Relaxed structures: SnSSe

In SnSSe, every Sn atom was replaced by Zr or Hf. Each began in the structure of SnSSe, and the atoms and the lattice relaxed within its symmetry.

SnSSe (R3m), relaxed in PBE:
{"group": "R3m", "cell": {"a": 7.648, "c": 18.69}, "sites": [["S", "3a", 0, 0, 0.6195], ["S", "9b", 0.1755, 0.3511, 0.9578], ["Se", "3a", 0, 0, 0.1239], ["Se", "9b", 0.1692, 0.3385, 0.4593], ["Sn", "3a", 0, 0, 0.3744], ["Sn", "9b", 0.0021, 0.501, 0.8769]]}

ZrSSe (R3m), relaxed in PBE:
{"group": "R3m", "cell": {"a": 7.556, "c": 18.472}, "sites": [["S", "3a", 0, 0, 0.6184], ["S", "9b", 0.1761, 0.3522, 0.9573], ["Se", "3a", 0, 0, 0.1239], ["Se", "9b", 0.1688, 0.3377, 0.4591], ["Zr", "3a", 0, 0, 0.3737], ["Zr", "9b", 0.0001, 0.5001, 0.8783]]}

HfSSe (R3m), relaxed in PBE:
{"group": "R3m", "cell": {"a": 7.506, "c": 18.34}, "sites": [["Hf", "3a", 0, 0, 0.3736], ["Hf", "9b", 0.0002, 0.5001, 0.8781], ["S", "3a", 0, 0, 0.6187], ["S", "9b", 0.1759, 0.3517, 0.9574], ["Se", "3a", 0, 0, 0.1237], ["Se", "9b", 0.1691, 0.3382, 0.4592]]}

ZrSSe (R3m), held on the lattice of SnSSe, relaxed in PBE:
{"group": "R3m", "cell": {"a": 7.648, "c": 18.69}, "sites": [["S", "3a", 0, 0, 0.6165], ["S", "9b", 0.1786, 0.3572, 0.9566], ["Se", "3a", 0, 0, 0.1258], ["Se", "9b", 0.0009, 0.5004, 0.1264], ["Zr", "3a", 0, 0, 0.3735], ["Zr", "9b", 0.0001, 0.5001, 0.8783]]}
